Relaxed structures: Sn3Pt2S8Se2

One point defect at a time was put into Sn3Pt2S8Se2: S vacancy (site 3 of 8); S vacancy (site 4 of 8). The perfect cell has 60 atoms. Its lattice was held, and the atoms relaxed.

Sn3Pt2S8Se2 (P3m1), relaxed in rVV10:
{"group": "P3m1", "cell": {"a": 3.73, "c": 27.936}, "sites": [["Pt", "1a", 0, 0, 0.6034], ["Pt", "1a", 0, 0, 0.9884], ["S", "1b", "1/3", "2/3", 0.358], ["S", "1b", "1/3", "2/3", 0.5609], ["S", "1b", "1/3", "2/3", 0.7421], ["S", "1b", "1/3", "2/3", 0.945], ["S", "1c", "2/3", "1/3", 0.2552], ["S", "1c", "2/3", "1/3", 0.465], ["S", "1c", "2/3", "1/3", 0.646], ["S", "1c", "2/3", "1/3", 0.8491], ["Se", "1b", "1/3", "2/3", 0.1417], ["Se", "1c", "2/3", "1/3", 0.0365], ["Sn", "1a", 0, 0, 0.2016], ["Sn", "1a", 0, 0, 0.4115], ["Sn", "1a", 0, 0, 0.7957]]}

A neutral S vacancy (site 3 of 8) in Sn3Pt2S8Se2 (P3m1), 60-atom cell, relaxed in r2SCAN+D3(BJ):
59
Lattice="7.2868 0 0 -3.6434 6.3106 0 0 0 28.5056" pbc="T T T"
Pt -1.667 3.067 0.331
Pt 1.976 3.066 0.335
Pt -3.489 6.223 0.335
Pt 0.156 6.221 0.327
S 0.148 2.019 1.531
S 3.8 2.008 1.528
S -1.66 5.172 1.528
S 1.976 5.171 1.536
S 1.903 1.006 4.292
S 4.011 3.995 4.341
S 5.574 1.025 4.447
S 0.078 4.128 4.447
Sn 2.057 3.199 5.567
Sn 3.724 6.086 5.567
Sn 0.068 6.272 5.848
Sn -1.503 2.972 6.486
S 3.401 2.076 7.326
S 1.9 5.215 7.25
S -1.919 5.483 7.326
S 1.627 1.165 10.071
S 5.311 1.156 10.06
S -0.167 4.29 10.06
S 3.481 4.302 10.081
Pt 3.471 0.101 11.222
Pt 7.118 0.099 11.255
Pt 1.652 3.253 11.255
Pt 5.298 3.253 11.253
S -0.165 2.2 12.434
S 3.476 2.192 12.418
S -1.981 5.361 12.418
S 1.639 5.365 12.42
S 1.722 1.11 15.294
S 5.364 1.111 15.294
S -0.101 4.266 15.294
S 3.543 4.266 15.291
Sn 3.546 0.057 16.761
Sn 7.19 0.057 16.76
Sn 1.724 3.212 16.76
Sn 5.368 3.212 16.761
S -0.093 2.158 18.23
S 3.55 2.159 18.23
S -1.916 5.313 18.23
S 1.729 5.313 18.23
S 1.843 1.04 21.281
S 5.486 1.04 21.281
S 0.021 4.196 21.281
S 3.664 4.196 21.281
Sn -1.797 3.142 22.754
Sn 1.847 3.142 22.754
Sn -3.618 6.297 22.754
Sn 0.025 6.297 22.754
Se 0.03 2.087 24.384
Se 3.673 2.087 24.385
Se -1.792 5.242 24.385
Se 1.851 5.243 24.385
Se 1.974 0.964 27.512
Se 5.622 0.964 27.513
Se 0.156 4.116 27.513
Se 3.794 4.121 27.515

A neutral S vacancy (site 3 of 8) in Sn3Pt2S8Se2 (P3m1), 60-atom cell, relaxed in rVV10:
59
Lattice="7.4591 0 0 -3.7296 6.4598 0 0 0 27.9356" pbc="T T T"
Pt -1.683 3.126 0.321
Pt 2.046 3.126 0.327
Pt -3.548 6.356 0.327
Pt 0.184 6.355 0.317
S 3.915 2.041 1.533
S 0.173 2.054 1.537
S -1.674 5.28 1.533
S 2.044 5.28 1.542
S 1.967 1.018 4.134
S 4.115 4.085 4.211
S 5.722 1.062 4.323
S 0.077 4.204 4.323
Sn 2.11 3.268 5.433
Sn 3.82 6.229 5.433
Sn 0.081 6.414 5.731
Sn -1.569 3.06 6.452
S 3.447 2.121 7.248
S 1.938 5.342 7.164
S -1.978 5.645 7.248
S 5.413 1.2 9.835
S -0.197 4.403 9.835
S 1.634 1.211 9.852
S 3.538 4.418 9.861
Pt 3.526 0.118 11.01
Pt 7.262 0.116 11.049
Pt 1.666 3.344 11.049
Pt 5.397 3.344 11.046
S -0.193 2.265 12.24
S 3.534 2.257 12.22
S -2.052 5.502 12.22
S 1.651 5.507 12.223
S 1.76 1.138 14.92
S 5.487 1.14 14.92
S -0.108 4.369 14.92
S 3.623 4.369 14.916
Sn 3.631 0.058 16.415
Sn 7.36 0.058 16.413
Sn 1.765 3.287 16.413
Sn 5.496 3.287 16.414
S -0.091 2.207 17.91
S 3.636 2.209 17.909
S -1.959 5.437 17.909
S 1.773 5.437 17.908
S 1.888 1.064 20.789
S 5.616 1.064 20.788
S 0.022 4.295 20.788
S 3.751 4.295 20.789
Sn -1.835 3.214 22.289
Sn 1.894 3.214 22.289
Sn -3.7 6.444 22.289
Sn 0.03 6.443 22.29
Se 0.038 2.132 23.961
Se 3.768 2.132 23.962
Se -1.827 5.361 23.962
Se 1.903 5.362 23.961
Se 2.043 0.974 26.914
Se 5.779 0.973 26.914
Se 0.183 4.2 26.914
Se 3.906 4.206 26.917

A neutral S vacancy (site 4 of 8) in Sn3Pt2S8Se2 (P3m1), 60-atom cell, relaxed in r2SCAN+D3(BJ):
{"group": "P3m1", "cell": {"a": 7.287, "c": 28.506}, "sites": [["Pt", "1c", "2/3", "1/3", 0.0119], ["Pt", "1c", "2/3", "1/3", 0.3971], ["Pt", "3d", 0.1667, 0.3333, 0.0119], ["Pt", "3d", 0.1679, 0.3358, 0.3982], ["S", "1a", 0, 0, 0.1548], ["S", "1a", 0, 0, 0.5355], ["S", "1a", 0, 0, 0.7459], ["S", "1b", "1/3", "2/3", 0.054], ["S", "1b", "1/3", "2/3", 0.2578], ["S", "1b", "1/3", "2/3", 0.4384], ["S", "1b", "1/3", "2/3", 0.6383], ["S", "3d", 0.0002, 0.5001, 0.3558], ["S", "3d", 0.0014, 0.5007, 0.535], ["S", "3d", 0.3278, 0.1639, 0.437], ["S", "3d", 0.3303, 0.1652, 0.2583], ["S", "3d", 0.3334, 0.1667, 0.0539], ["S", "3d", 0.3343, 0.1672, 0.6382], ["S", "3d", 0.5, 0, 0.7459], ["S", "3d", 0.501, 0.0019, 0.1553], ["Se", "1a", 0, 0, 0.9654], ["Se", "1b", "1/3", "2/3", 0.8548], ["Se", "3d", 0, 0.5, 0.9654], ["Se", "3d", 0.3333, 0.1667, 0.8548], ["Sn", "1c", "2/3", "1/3", 0.2076], ["Sn", "1c", "2/3", "1/3", 0.5863], ["Sn", "1c", "2/3", "1/3", 0.7976], ["Sn", "3d", 0.1666, 0.3332, 0.2063], ["Sn", "3d", 0.1666, 0.3333, 0.5868], ["Sn", "3d", 0.1667, 0.3333, 0.7976]]}

A neutral S vacancy (site 4 of 8) in Sn3Pt2S8Se2 (P3m1), 60-atom cell, relaxed in rVV10:
{"group": "P3m1", "cell": {"a": 7.459, "c": 27.936}, "sites": [["Pt", "1c", "2/3", "1/3", 0.0125], ["Pt", "1c", "2/3", "1/3", 0.3964], ["Pt", "3d", 0.1666, 0.3333, 0.0125], ["Pt", "3d", 0.1682, 0.3363, 0.3977], ["S", "1a", 0, 0, 0.1525], ["S", "1a", 0, 0, 0.5329], ["S", "1a", 0, 0, 0.7439], ["S", "1b", "1/3", "2/3", 0.0561], ["S", "1b", "1/3", "2/3", 0.2596], ["S", "1b", "1/3", "2/3", 0.4401], ["S", "1b", "1/3", "2/3", 0.6399], ["S", "3d", 0.001, 0.5005, 0.354], ["S", "3d", 0.0021, 0.501, 0.5324], ["S", "3d", 0.3273, 0.1637, 0.4374], ["S", "3d", 0.3285, 0.1643, 0.2605], ["S", "3d", 0.3334, 0.1667, 0.0559], ["S", "3d", 0.3344, 0.1672, 0.6397], ["S", "3d", 0.5, 0, 0.744], ["S", "3d", 0.5013, 0.0027, 0.1533], ["Se", "1a", 0, 0, 0.9644], ["Se", "1b", "1/3", "2/3", 0.8576], ["Se", "3d", 0.0001, 0.5, 0.9643], ["Se", "3d", 0.3333, 0.1666, 0.8576], ["Sn", "1c", "2/3", "1/3", 0.2081], ["Sn", "1c", "2/3", "1/3", 0.5857], ["Sn", "1c", "2/3", "1/3", 0.7977], ["Sn", "3d", 0.1666, 0.3331, 0.2061], ["Sn", "3d", 0.1666, 0.3332, 0.5863], ["Sn", "3d", 0.1667, 0.3334, 0.7977]]}
